Relaxed structures: GeBiSbTe4

In GeBiSbTe4, every Te atom was replaced by S or Se. Each began in the structure of GeBiSbTe4, and the atoms and the lattice relaxed within its symmetry.

GeBiSbTe4 (I-4m2), unstable to distortion according to a learned potential, relaxed in PBEsol (VASP):
{"group": "I-4m2", "cell": {"a": 6.077, "c": 12.038}, "sites": [["Bi", "2b", 0, 0, 0.5], ["Ge", "2a", 0, 0, 0], ["Sb", "2d", 0, 0.5, 0.75], ["Te", "4e", 0, 0, 0.2418], ["Te", "4f", 0, 0.5, 0.0062]]}

GeBiSbS4 (I-4m2), unstable to distortion according to a learned potential, relaxed in PBEsol (VASP):
{"group": "I-4m2", "cell": {"a": 5.481, "c": 10.886}, "sites": [["Bi", "2b", 0, 0, 0.5], ["Ge", "2a", 0, 0, 0], ["S", "4e", 0, 0, 0.2426], ["S", "4f", 0, 0.5, 0.0003], ["Sb", "2d", 0, 0.5, 0.75]]}

GeBiSbSe4 (I-4m2), unstable to distortion according to a learned potential, relaxed in PBEsol (VASP):
{"group": "I-4m2", "cell": {"a": 5.709, "c": 11.315}, "sites": [["Bi", "2b", 0, 0, 0.5], ["Ge", "2a", 0, 0, 0], ["Sb", "2d", 0, 0.5, 0.75], ["Se", "4e", 0, 0, 0.2423], ["Se", "4f", 0, 0.5, 0.0035]]}
